Relaxed structures: Nb4NiInC2

In Nb4NiInC2, one Ni atom in 4 was replaced by Fe, Co or Pt. All runs used one cell of 32 atoms, in which the atoms and the lattice relaxed.

Nb4NiInC2 (P-6m2), relaxed in HSE06:
{"group": "P-6m2", "cell": {"a": 3.123, "c": 13.61}, "sites": [["C", "2i", "2/3", "1/3", 0.2314], ["In", "1d", "1/3", "2/3", 0.5], ["Nb", "2g", 0, 0, 0.3215], ["Nb", "2h", "1/3", "2/3", 0.1428], ["Ni", "1a", 0, 0, 0]]}

Fe substituting for Ni in Nb4NiInC2 (P-6m2), 1 in 4, spin-polarized, relaxed in r2SCAN:
{"group": "P-6m2", "cell": {"a": 6.276, "c": 13.702}, "sites": [["C", "2i", "2/3", "1/3", 0.2319], ["C", "6n", 0.1677, 0.3354, 0.2329], ["Fe", "1c", "1/3", "2/3", 0], ["In", "1b", 0, 0, 0.5], ["In", "3k", 0.5002, 0.0003, 0.5], ["Nb", "2g", 0, 0, 0.1453], ["Nb", "2h", "1/3", "2/3", 0.3229], ["Nb", "6n", 0.0005, 0.5002, 0.1421], ["Nb", "6n", 0.3342, 0.1671, 0.3225], ["Ni", "3j", 0.3044, 0.1522, 0]]}

Fe substituting for Ni in Nb4NiInC2 (P-6m2), 1 in 4, spin-polarized, relaxed in PBEsol:
{"group": "P-6m2", "cell": {"a": 6.232, "c": 13.533}, "sites": [["C", "2i", "2/3", "1/3", 0.2298], ["C", "6n", 0.168, 0.3359, 0.2322], ["Fe", "1c", "1/3", "2/3", 0], ["In", "1b", 0, 0, 0.5], ["In", "3k", 0.5003, 0.0007, 0.5], ["Nb", "2g", 0, 0, 0.1462], ["Nb", "2h", "1/3", "2/3", 0.3218], ["Nb", "6n", 0.0026, 0.5013, 0.1388], ["Nb", "6n", 0.3351, 0.1675, 0.3216], ["Ni", "3j", 0.2987, 0.1494, 0]]}

Co substituting for Ni in Nb4NiInC2 (P-6m2), 1 in 4, relaxed in r2SCAN:
{"group": "P-6m2", "cell": {"a": 6.278, "c": 13.611}, "sites": [["C", "2i", "2/3", "1/3", 0.2289], ["C", "6n", 0.1679, 0.3357, 0.2316], ["Co", "1c", "1/3", "2/3", 0], ["In", "1b", 0, 0, 0.5], ["In", "3k", 0.5002, 0.0004, 0.5], ["Nb", "2g", 0, 0, 0.1458], ["Nb", "2h", "1/3", "2/3", 0.3212], ["Nb", "6n", 0.0023, 0.5011, 0.1382], ["Nb", "6n", 0.3354, 0.1677, 0.3213], ["Ni", "3j", 0.299, 0.1495, 0]]}

Co substituting for Ni in Nb4NiInC2 (P-6m2), 1 in 4, relaxed in PBEsol:
{"group": "P-6m2", "cell": {"a": 6.237, "c": 13.507}, "sites": [["C", "2i", "2/3", "1/3", 0.2295], ["C", "6n", 0.1678, 0.3356, 0.2318], ["Co", "1c", "1/3", "2/3", 0], ["In", "1b", 0, 0, 0.5], ["In", "3k", 0.5002, 0.0005, 0.5], ["Nb", "2g", 0, 0, 0.1458], ["Nb", "2h", "1/3", "2/3", 0.3212], ["Nb", "6n", 0.002, 0.501, 0.1387], ["Nb", "6n", 0.3351, 0.1676, 0.3213], ["Ni", "3j", 0.3008, 0.1504, 0]]}

Co substituting for Ni in Nb4NiInC2 (P-6m2), 1 in 4, relaxed in HSE06:
{"group": "P-6m2", "cell": {"a": 6.239, "c": 13.611}, "sites": [["C", "2i", "2/3", "1/3", 0.2297], ["C", "6n", 0.1675, 0.335, 0.2316], ["Co", "1c", "1/3", "2/3", 0], ["In", "1b", 0, 0, 0.5], ["In", "3k", 0.5004, 0.0007, 0.5], ["Nb", "2g", 0, 0, 0.1452], ["Nb", "2h", "1/3", "2/3", 0.3217], ["Nb", "6n", 0.0025, 0.5012, 0.1408], ["Nb", "6n", 0.335, 0.1675, 0.3211], ["Ni", "3j", 0.3085, 0.1542, 0]]}

Pt substituting for Ni in Nb4NiInC2 (P-6m2), 1 in 4, relaxed in r2SCAN:
{"group": "P-6m2", "cell": {"a": 6.287, "c": 13.748}, "sites": [["C", "2i", "2/3", "1/3", 0.2365], ["C", "6n", 0.1656, 0.3313, 0.2328], ["In", "1b", 0, 0, 0.5], ["In", "3k", 0.0002, 0.5001, 0.5], ["Nb", "2g", 0, 0, 0.1402], ["Nb", "2h", "1/3", "2/3", 0.3228], ["Nb", "6n", 0.3308, 0.1654, 0.3233], ["Nb", "6n", 0.5023, 0.0046, 0.1465], ["Ni", "3j", 0.3647, 0.1823, 0], ["Pt", "1c", "1/3", "2/3", 0]]}

Pt substituting for Ni in Nb4NiInC2 (P-6m2), 1 in 4, relaxed in PBEsol:
{"group": "P-6m2", "cell": {"a": 6.244, "c": 13.652}, "sites": [["C", "2i", "2/3", "1/3", 0.2369], ["C", "6n", 0.1656, 0.3311, 0.2334], ["In", "1b", 0, 0, 0.5], ["In", "3k", 0.0003, 0.5001, 0.5], ["Nb", "2g", 0, 0, 0.141], ["Nb", "2h", "1/3", "2/3", 0.3229], ["Nb", "6n", 0.331, 0.1655, 0.3234], ["Nb", "6n", 0.5021, 0.0042, 0.147], ["Ni", "3j", 0.3642, 0.1821, 0], ["Pt", "1c", "1/3", "2/3", 0]]}

Pt substituting for Ni in Nb4NiInC2 (P-6m2), 1 in 4, relaxed in HSE06:
{"group": "P-6m2", "cell": {"a": 6.25, "c": 13.727}, "sites": [["C", "2i", "2/3", "1/3", 0.2361], ["C", "6n", 0.1658, 0.3315, 0.2332], ["In", "1b", 0, 0, 0.5], ["In", "3k", 0.0002, 0.5001, 0.5], ["Nb", "2g", 0, 0, 0.1431], ["Nb", "2h", "1/3", "2/3", 0.3225], ["Nb", "6n", 0.3314, 0.1657, 0.3231], ["Nb", "6n", 0.5019, 0.0037, 0.1474], ["Ni", "3j", 0.3549, 0.1775, 0], ["Pt", "1c", "1/3", "2/3", 0]]}
